Relaxed structures: Pb3SO6

In Pb3SO6, every Pb atom was replaced by Ge or Sn. Each began in the structure of Pb3SO6, and the atoms and the lattice relaxed within its symmetry.

Pb3SO6 (Cmcm), unstable to distortion according to a learned potential, relaxed in r2SCAN+rVV10 (VASP):
{"group": "Cmcm", "cell": {"a": 10.239, "b": 11.497, "c": 5.869}, "sites": [["O", "8e", 0.1415, 0, 0], ["O", "8f", 0, 0.2909, 0.5439], ["O", "8g", 0.1194, 0.4366, 0.75], ["Pb", "4c", 0, 0.1074, 0.25], ["Pb", "8g", 0.2439, 0.3934, 0.25], ["S", "4c", 0, 0.3633, 0.75]]}

Pb3SO6 (Cmcm), unstable to distortion according to a learned potential, relaxed in LDA (CP2K):
{"group": "Cmcm", "cell": {"a": 10.066, "b": 11.758, "c": 5.758}, "sites": [["O", "8e", 0.1406, 0, 0], ["O", "8f", 0, 0.2912, 0.5376], ["O", "8g", 0.1229, 0.4336, 0.75], ["Pb", "4c", 0, 0.1046, 0.25], ["Pb", "8g", 0.2413, 0.3997, 0.25], ["S", "4c", 0, 0.3612, 0.75]]}

Ge3SO6 (Cmcm), unstable to distortion according to a learned potential, relaxed in r2SCAN+rVV10 (VASP):
{"group": "Cmcm", "cell": {"a": 9.652, "b": 10.963, "c": 5.421}, "sites": [["Ge", "4c", 0, 0.1032, 0.25], ["Ge", "8g", 0.2464, 0.092, 0.75], ["O", "8e", 0.1375, 0, 0], ["O", "8f", 0, 0.299, 0.5262], ["O", "8g", 0.1267, 0.4503, 0.75], ["S", "4c", 0, 0.3711, 0.75]]}

Ge3SO6 (Cmcm), unstable to distortion according to a learned potential, relaxed in LDA (CP2K):
{"group": "Cmcm", "cell": {"a": 9.571, "b": 11.013, "c": 5.362}, "sites": [["Ge", "4c", 0, 0.103, 0.25], ["Ge", "8g", 0.2498, 0.0882, 0.75], ["O", "8e", 0.1383, 0, 0], ["O", "8f", 0, 0.2906, 0.5215], ["O", "8g", 0.1292, 0.4418, 0.75], ["S", "4c", 0, 0.3627, 0.75]]}

Sn3SO6 (Cmcm), unstable to distortion according to a learned potential, relaxed in r2SCAN+rVV10 (VASP):
{"group": "Cmcm", "cell": {"a": 9.92, "b": 11.881, "c": 5.575}, "sites": [["O", "8e", 0.1358, 0, 0], ["O", "8f", 0, 0.3172, 0.5314], ["O", "8g", 0.1235, 0.4564, 0.75], ["S", "4c", 0, 0.3837, 0.75], ["Sn", "4c", 0, 0.1017, 0.25], ["Sn", "8g", 0.2489, 0.3964, 0.25]]}

Sn3SO6 (Cmcm), unstable to distortion according to a learned potential, relaxed in LDA (CP2K):
{"group": "Cmcm", "cell": {"a": 9.88, "b": 11.839, "c": 5.558}, "sites": [["O", "8e", 0.1367, 0, 0], ["O", "8f", 0, 0.3081, 0.5289], ["O", "8g", 0.1255, 0.4485, 0.75], ["S", "4c", 0, 0.3755, 0.75], ["Sn", "4c", 0, 0.1026, 0.25], ["Sn", "8g", 0.2459, 0.3994, 0.25]]}

Sn3SO6 (Cmcm), held on the lattice of Pb3SO6, relaxed in rev-vdW-DF2 (VASP):
{"group": "Cmcm", "cell": {"a": 10.328, "b": 11.796, "c": 5.943}, "sites": [["O", "8e", 0.1391, 0, 0], ["O", "8f", 0, 0.3008, 0.5435], ["O", "8g", 0.1199, 0.4438, 0.75], ["S", "4c", 0, 0.3696, 0.75], ["Sn", "4c", 0, 0.1029, 0.25], ["Sn", "8g", 0.246, 0.4045, 0.25]]}

Sn3SO6 (Cmcm), held on the lattice of Pb3SO6, relaxed in r2SCAN+rVV10 (VASP):
{"group": "Cmcm", "cell": {"a": 10.238, "b": 11.496, "c": 5.87}, "sites": [["O", "8e", 0.1378, 0, 0], ["O", "8f", 0, 0.308, 0.5428], ["O", "8g", 0.1197, 0.453, 0.75], ["S", "4c", 0, 0.3775, 0.75], ["Sn", "4c", 0, 0.1044, 0.25], ["Sn", "8g", 0.2498, 0.1001, 0.75]]}

Sn3SO6 (Cmcm), held on the lattice of Pb3SO6, relaxed in LDA (CP2K):
{"group": "Cmcm", "cell": {"a": 10.066, "b": 11.758, "c": 5.758}, "sites": [["O", "8e", 0.1378, 0, 0], ["O", "8f", 0, 0.3038, 0.5365], ["O", "8g", 0.1233, 0.4456, 0.75], ["S", "4c", 0, 0.3717, 0.75], ["Sn", "4c", 0, 0.1028, 0.25], ["Sn", "8g", 0.2457, 0.4034, 0.25]]}
